Gd3Ru2Ga (Fd-3m)

The starting structure is that of Nb3Co2Si (Fd-3m), with Nb replaced by Gd, Si replaced by Ga, and Co replaced by Ru.

Method
VASP relaxed the atoms and the lattice in PBE+U, with PBE PAW potentials (Ga_d, Ru_pv, Gd), a 520 eV cutoff, Gaussian smearing of 0.1 eV, U = 6 eV on Gd f and 4×4×4 k-points along the computed cell's own vectors. The spins are collinear and spin–orbit coupling is left out, so no moment has an orbital part. An atom's moment is the part within a sphere round it, so the atoms' moments needn't add up to the cell's. In a test, a search of spin orders like the one below ended with antiparallel spins for three in four known antiferromagnets, and with parallel ones for seven in eight ferromagnets.

Computing times, on virtual CPUs of a shared server
Method | k-points | Work | Runs | Total CPU time
PBE+U (VASP) | 4×4×4 | 1 cell of 24 atoms, relaxed | 6 | 56 h
A total includes any relaxation, mostly from another method's geometry, and further runs for band edges, spin states, other properties or references, whose cells and meshes can differ.

The PBE+U formation energy is against the pure elements, each relaxed by the same method, and has no fitted corrections. In a test on known compounds, such values lay typically 0.05 eV per atom from measured enthalpies, and over 0.18 in one case of ten. It doesn't show whether the crystal is stable against other compounds.

Results
Net spin moment of the 24-atom cell: PBE+U gives 87.87 μB
Formation energy: PBE+U gives −0.277 eV/atom
Volume: PBE+U gives 21.66 Å³ per atom

In PBE+U the state given has parallel spins, and no gap or one of under 0.1 eV. Its spins started with sizes of 7 μB on Gd. The crystal was first relaxed from a start with parallel spins, and one other pattern of signs was then tried at that geometry. The first state is the one given. The other had antiparallel spins that don't cancel, with a net moment of 73.55 μB for this cell, and lay 5 meV per atom of Gd above it. So small a difference leaves the true order open. The relaxation kept the symmetry of the atoms and their starting spins. Any distortions of under 0.02 Å were then averaged out.

Structure
The crystal is cubic (Fd-3m). Its 24-atom cell in fractional coordinates:
a, b, c = 9.026, 9.026, 9.026 Å; α, β, γ = 60°, 60°, 60°
Ga 0.625 0.125 0.625
Ga 0.625 0.625 0.125
Ga 0.125 0.625 0.625
Ga 0.625 0.625 0.625
Ru 0.4225 0.7325 0.4225
Ru 0.8275 0.8275 0.5175
Ru 0.5175 0.8275 0.8275
Ru 0.8275 0.8275 0.8275
Ru 0.7325 0.4225 0.4225
Ru 0.4225 0.4225 0.4225
Ru 0.4225 0.4225 0.7325
Ru 0.8275 0.5175 0.8275
Gd 0.4527 0.4527 0.0473
Gd 0.2027 0.7973 0.7973
Gd 0.7973 0.2027 0.2027
Gd 0.2027 0.2027 0.7973
Gd 0.2027 0.7973 0.2027
Gd 0.7973 0.2027 0.7973
Gd 0.0473 0.4527 0.0473
Gd 0.0473 0.4527 0.4527
Gd 0.4527 0.0473 0.0473
Gd 0.4527 0.0473 0.4527
Gd 0.7973 0.7973 0.2027
Gd 0.0473 0.0473 0.4527

Spin moments in μB, in the same order of atoms:
PBE+U: 0.00 0.00 0.00 0.00 −0.23 −0.23 −0.23 −0.23 −0.23 −0.23 −0.23 −0.23 7.00 7.00 7.00 7.00 7.00 7.00 7.00 7.00 7.00 7.00 7.00 7.00